Relaxed structures: ScBiS3

The Sc and Bi atoms of ScBiS3 were arranged in different patterns on the sites that they share. All patterns used one cell of 20 atoms with 8 of these sites, and the atoms and the lattice relaxed.

ScBiS3 (P21/m), relaxed in r2SCAN (VASP):
{"group": "P2_1/m", "cell": {"a": 6.395, "b": 3.841, "c": 11.018, "beta": 106.43}, "sites": [["Bi", "2e", 0.1221, 0.75, 0.1643], ["S", "2e", 0.0373, 0.25, 0.3723], ["S", "2e", 0.2731, 0.25, 0.0492], ["S", "2e", 0.4924, 0.25, 0.6395], ["Sc", "2e", 0.2599, 0.75, 0.5156]]}

ScBiS3 (P21/m), relaxed in PBEsol (GPAW):
{"group": "P2_1/m", "cell": {"a": 6.307, "b": 3.801, "c": 10.719, "beta": 104.99}, "sites": [["Bi", "2e", 0.1206, 0.75, 0.1628], ["S", "2e", 0.0424, 0.25, 0.3707], ["S", "2e", 0.2764, 0.25, 0.0409], ["S", "2e", 0.4867, 0.25, 0.6424], ["Sc", "2e", 0.2625, 0.75, 0.5163]]}

ScBiS3 (P-1), P-1 order with 75% unlike pairs, relaxed in PBEsol (GPAW):
{"group": "P-1", "cell": {"a": 7.633, "b": 7.745, "c": 10.126, "alpha": 92.44, "beta": 108.4, "gamma": 119.5}, "sites": [["Bi", "2i", 0.0041, 0.8554, 0.1335], ["Bi", "2i", 0.2217, 0.4965, 0.4578], ["S", "2i", 0.1701, 0.2274, 0.6434], ["S", "2i", 0.2213, 0.7379, 0.6735], ["S", "2i", 0.27, 0.0291, 0.9927], ["S", "2i", 0.2942, 0.5176, 0.0256], ["S", "2i", 0.333, 0.2563, 0.3409], ["S", "2i", 0.3348, 0.8156, 0.3396], ["Sc", "2i", 0.2629, 0.9992, 0.5177], ["Sc", "2i", 0.4784, 0.6204, 0.8482]]}

ScBiS3 (P-1), P-1 order with 58% unlike pairs, relaxed in r2SCAN (VASP):
{"group": "P-1", "cell": {"a": 7.693, "b": 7.861, "c": 10.346, "alpha": 69.27, "beta": 70.85, "gamma": 60.86}, "sites": [["Bi", "2i", 0.1384, 0.864, 0.8605], ["Bi", "2i", 0.2763, 0.9961, 0.4673], ["S", "2i", 0.0489, 0.2947, 0.6501], ["S", "2i", 0.0638, 0.7343, 0.6571], ["S", "2i", 0.2238, 0.4986, 0.0121], ["S", "2i", 0.2413, 0.0281, 0.9966], ["S", "2i", 0.4633, 0.2342, 0.338], ["S", "2i", 0.4938, 0.6896, 0.3372], ["Sc", "2i", 0.1356, 0.3839, 0.8467], ["Sc", "2i", 0.2578, 0.5018, 0.4802]]}

ScBiS3 (P-1), P-1 order with 58% unlike pairs, relaxed in PBEsol (GPAW):
{"group": "P-1", "cell": {"a": 7.608, "b": 7.772, "c": 10.151, "alpha": 69.08, "beta": 71.19, "gamma": 60.95}, "sites": [["Bi", "2i", 0.1427, 0.8633, 0.8611], ["Bi", "2i", 0.2773, 0.9936, 0.4672], ["S", "2i", 0.0524, 0.2905, 0.6503], ["S", "2i", 0.0664, 0.7348, 0.6567], ["S", "2i", 0.2247, 0.4935, 0.0181], ["S", "2i", 0.2443, 0.0267, 0.0022], ["S", "2i", 0.4613, 0.2398, 0.3337], ["S", "2i", 0.4951, 0.687, 0.3341], ["Sc", "2i", 0.1381, 0.382, 0.8485], ["Sc", "2i", 0.2586, 0.5021, 0.4799]]}
